Relaxed structures: BaSi2

Biaxial strain was applied to BaSi2 in the (0001) plane. Positive strain is tensile. The atoms and the rest of the lattice relaxed, so that the only stress is the imposed one.

BaSi2 (P-3m1), relaxed in PBEsol+D3 (GPAW):
{"group": "P-3m1", "cell": {"a": 4.025, "c": 5.158}, "sites": [["Ba", "1a", 0, 0, 0], ["Si", "2d", "1/3", "2/3", 0.4437]]}

BaSi2 (P-3m1), relaxed in HSEsol (our DFT code):
{"group": "P-3m1", "cell": {"a": 4.021, "c": 5.289}, "sites": [["Ba", "1a", 0, 0, 0], ["Si", "2d", "1/3", "2/3", 0.4337]]}

BaSi2 (P-3m1), -1.5% biaxial strain in the (0001) plane, relaxed in r2SCAN (our DFT code):
{"group": "P-3m1", "cell": {"a": 3.996, "c": 5.432}, "sites": [["Ba", "1a", 0, 0, 0], ["Si", "2d", "1/3", "2/3", 0.4355]]}

BaSi2 (P-3m1), -1.5% biaxial strain in the (0001) plane, relaxed in PBEsol (our DFT code):
{"group": "P-3m1", "cell": {"a": 3.975, "c": 5.262}, "sites": [["Ba", "1a", 0, 0, 0], ["Si", "2d", "1/3", "2/3", 0.4392]]}

BaSi2 (P-3m1), -1.5% biaxial strain in the (0001) plane, relaxed in PBEsol+D3 (GPAW):
{"group": "P-3m1", "cell": {"a": 3.965, "c": 5.23}, "sites": [["Ba", "1a", 0, 0, 0], ["Si", "2d", "1/3", "2/3", 0.4405]]}

BaSi2 (P-3m1), -1.5% biaxial strain in the (0001) plane, relaxed in rMS-RPBEl (VASP):
{"group": "P-3m1", "cell": {"a": 3.996, "c": 5.465}, "sites": [["Ba", "1a", 0, 0, 0], ["Si", "2d", "1/3", "2/3", 0.4339]]}

BaSi2 (P-3m1), -1.5% biaxial strain in the (0001) plane, relaxed in r2SCAN+D3(BJ) (GPAW):
{"group": "P-3m1", "cell": {"a": 3.989, "c": 5.394}, "sites": [["Ba", "1a", 0, 0, 0], ["Si", "2d", "1/3", "2/3", 0.4374]]}

BaSi2 (P-3m1), -1.5% biaxial strain in the (0001) plane, relaxed in HSE06 (our DFT code):
{"group": "P-3m1", "cell": {"a": 3.986, "c": 5.421}, "sites": [["Ba", "1a", 0, 0, 0], ["Si", "2d", "1/3", "2/3", 0.432]]}

BaSi2 (P-3m1), -1.5% biaxial strain in the (0001) plane, relaxed in HSEsol (our DFT code):
{"group": "P-3m1", "cell": {"a": 3.961, "c": 5.342}, "sites": [["Ba", "1a", 0, 0, 0], ["Si", "2d", "1/3", "2/3", 0.4333]]}

BaSi2 (P-3m1), -0.75% biaxial strain in the (0001) plane, relaxed in r2SCAN (our DFT code):
{"group": "P-3m1", "cell": {"a": 4.026, "c": 5.404}, "sites": [["Ba", "1a", 0, 0, 0], ["Si", "2d", "1/3", "2/3", 0.4359]]}

BaSi2 (P-3m1), -0.75% biaxial strain in the (0001) plane, relaxed in PBEsol (our DFT code):
{"group": "P-3m1", "cell": {"a": 4.005, "c": 5.228}, "sites": [["Ba", "1a", 0, 0, 0], ["Si", "2d", "1/3", "2/3", 0.4403]]}

BaSi2 (P-3m1), -0.75% biaxial strain in the (0001) plane, relaxed in PBEsol+D3 (GPAW):
{"group": "P-3m1", "cell": {"a": 3.995, "c": 5.194}, "sites": [["Ba", "1a", 0, 0, 0], ["Si", "2d", "1/3", "2/3", 0.442]]}

BaSi2 (P-3m1), -0.75% biaxial strain in the (0001) plane, relaxed in rMS-RPBEl (VASP):
{"group": "P-3m1", "cell": {"a": 4.027, "c": 5.44}, "sites": [["Ba", "1a", 0, 0, 0], ["Si", "2d", "1/3", "2/3", 0.4341]]}

BaSi2 (P-3m1), -0.75% biaxial strain in the (0001) plane, relaxed in r2SCAN+D3(BJ) (GPAW):
{"group": "P-3m1", "cell": {"a": 4.019, "c": 5.364}, "sites": [["Ba", "1a", 0, 0, 0], ["Si", "2d", "1/3", "2/3", 0.438]]}

BaSi2 (P-3m1), -0.75% biaxial strain in the (0001) plane, relaxed in HSE06 (our DFT code):
{"group": "P-3m1", "cell": {"a": 4.017, "c": 5.395}, "sites": [["Ba", "1a", 0, 0, 0], ["Si", "2d", "1/3", "2/3", 0.4321]]}

BaSi2 (P-3m1), -0.75% biaxial strain in the (0001) plane, relaxed in HSEsol (our DFT code):
{"group": "P-3m1", "cell": {"a": 3.991, "c": 5.314}, "sites": [["Ba", "1a", 0, 0, 0], ["Si", "2d", "1/3", "2/3", 0.4336]]}

BaSi2 (P-3m1), +0.75% biaxial strain in the (0001) plane, relaxed in r2SCAN (our DFT code):
{"group": "P-3m1", "cell": {"a": 4.087, "c": 5.349}, "sites": [["Ba", "1a", 0, 0, 0], ["Si", "2d", "1/3", "2/3", 0.4366]]}

BaSi2 (P-3m1), +0.75% biaxial strain in the (0001) plane, relaxed in PBEsol (our DFT code):
{"group": "P-3m1", "cell": {"a": 4.066, "c": 5.16}, "sites": [["Ba", "1a", 0, 0, 0], ["Si", "2d", "1/3", "2/3", 0.4429]]}

BaSi2 (P-3m1), +0.75% biaxial strain in the (0001) plane, relaxed in PBEsol+D3 (GPAW):
{"group": "P-3m1", "cell": {"a": 4.055, "c": 5.121}, "sites": [["Ba", "1a", 0, 0, 0], ["Si", "2d", "1/3", "2/3", 0.4457]]}

BaSi2 (P-3m1), +0.75% biaxial strain in the (0001) plane, relaxed in rMS-RPBEl (VASP):
{"group": "P-3m1", "cell": {"a": 4.088, "c": 5.389}, "sites": [["Ba", "1a", 0, 0, 0], ["Si", "2d", "1/3", "2/3", 0.4343]]}

BaSi2 (P-3m1), +0.75% biaxial strain in the (0001) plane, relaxed in r2SCAN+D3(BJ) (GPAW):
{"group": "P-3m1", "cell": {"a": 4.08, "c": 5.305}, "sites": [["Ba", "1a", 0, 0, 0], ["Si", "2d", "1/3", "2/3", 0.4392]]}

BaSi2 (P-3m1), +0.75% biaxial strain in the (0001) plane, relaxed in HSE06 (our DFT code):
{"group": "P-3m1", "cell": {"a": 4.078, "c": 5.347}, "sites": [["Ba", "1a", 0, 0, 0], ["Si", "2d", "1/3", "2/3", 0.432]]}

BaSi2 (P-3m1), +0.75% biaxial strain in the (0001) plane, relaxed in HSEsol (our DFT code):
{"group": "P-3m1", "cell": {"a": 4.051, "c": 5.263}, "sites": [["Ba", "1a", 0, 0, 0], ["Si", "2d", "1/3", "2/3", 0.4337]]}

BaSi2 (P-3m1), +1.5% biaxial strain in the (0001) plane, relaxed in r2SCAN (our DFT code):
{"group": "P-3m1", "cell": {"a": 4.117, "c": 5.321}, "sites": [["Ba", "1a", 0, 0, 0], ["Si", "2d", "1/3", "2/3", 0.4369]]}

BaSi2 (P-3m1), +1.5% biaxial strain in the (0001) plane, relaxed in PBEsol (our DFT code):
{"group": "P-3m1", "cell": {"a": 4.096, "c": 5.123}, "sites": [["Ba", "1a", 0, 0, 0], ["Si", "2d", "1/3", "2/3", 0.4452]]}

BaSi2 (P-3m1), +1.5% biaxial strain in the (0001) plane, relaxed in PBEsol+D3 (GPAW):
{"group": "P-3m1", "cell": {"a": 4.086, "c": 5.084}, "sites": [["Ba", "1a", 0, 0, 0], ["Si", "2d", "1/3", "2/3", 0.448]]}

BaSi2 (P-3m1), +1.5% biaxial strain in the (0001) plane, relaxed in rMS-RPBEl (VASP):
{"group": "P-3m1", "cell": {"a": 4.118, "c": 5.364}, "sites": [["Ba", "1a", 0, 0, 0], ["Si", "2d", "1/3", "2/3", 0.4343]]}

BaSi2 (P-3m1), +1.5% biaxial strain in the (0001) plane, relaxed in r2SCAN+D3(BJ) (GPAW):
{"group": "P-3m1", "cell": {"a": 4.11, "c": 5.276}, "sites": [["Ba", "1a", 0, 0, 0], ["Si", "2d", "1/3", "2/3", 0.44]]}

BaSi2 (P-3m1), +1.5% biaxial strain in the (0001) plane, relaxed in HSE06 (our DFT code):
{"group": "P-3m1", "cell": {"a": 4.108, "c": 5.324}, "sites": [["Ba", "1a", 0, 0, 0], ["Si", "2d", "1/3", "2/3", 0.4317]]}

BaSi2 (P-3m1), +1.5% biaxial strain in the (0001) plane, relaxed in HSEsol (our DFT code):
{"group": "P-3m1", "cell": {"a": 4.082, "c": 5.242}, "sites": [["Ba", "1a", 0, 0, 0], ["Si", "2d", "1/3", "2/3", 0.4334]]}

BaSi2 (P-3m1), +1.5% biaxial strain in the (0001) plane, other dimensions held, relaxed in r2SCAN (our DFT code):
{"group": "P-3m1", "cell": {"a": 4.117, "c": 5.375}, "sites": [["Ba", "1a", 0, 0, 0], ["Si", "2d", "1/3", "2/3", 0.4354]]}

BaSi2 (P-3m1), +1.5% biaxial strain in the (0001) plane, other dimensions held, relaxed in PBEsol (our DFT code):
{"group": "P-3m1", "cell": {"a": 4.096, "c": 5.195}, "sites": [["Ba", "1a", 0, 0, 0], ["Si", "2d", "1/3", "2/3", 0.442]]}

BaSi2 (P-3m1), +1.5% biaxial strain in the (0001) plane, other dimensions held, relaxed in PBEsol+D3 (GPAW):
{"group": "P-3m1", "cell": {"a": 4.086, "c": 5.157}, "sites": [["Ba", "1a", 0, 0, 0], ["Si", "2d", "1/3", "2/3", 0.4446]]}

BaSi2 (P-3m1), +1.5% biaxial strain in the (0001) plane, other dimensions held, relaxed in rMS-RPBEl (VASP):
{"group": "P-3m1", "cell": {"a": 4.118, "c": 5.414}, "sites": [["Ba", "1a", 0, 0, 0], ["Si", "2d", "1/3", "2/3", 0.4334]]}

BaSi2 (P-3m1), +1.5% biaxial strain in the (0001) plane, other dimensions held, relaxed in r2SCAN+D3(BJ) (GPAW):
{"group": "P-3m1", "cell": {"a": 4.11, "c": 5.335}, "sites": [["Ba", "1a", 0, 0, 0], ["Si", "2d", "1/3", "2/3", 0.438]]}

BaSi2 (P-3m1), +1.5% biaxial strain in the (0001) plane, other dimensions held, relaxed in HSE06 (our DFT code):
{"group": "P-3m1", "cell": {"a": 4.108, "c": 5.37}, "sites": [["Ba", "1a", 0, 0, 0], ["Si", "2d", "1/3", "2/3", 0.4313]]}

BaSi2 (P-3m1), +1.5% biaxial strain in the (0001) plane, other dimensions held, relaxed in HSEsol (our DFT code):
{"group": "P-3m1", "cell": {"a": 4.082, "c": 5.289}, "sites": [["Ba", "1a", 0, 0, 0], ["Si", "2d", "1/3", "2/3", 0.4328]]}
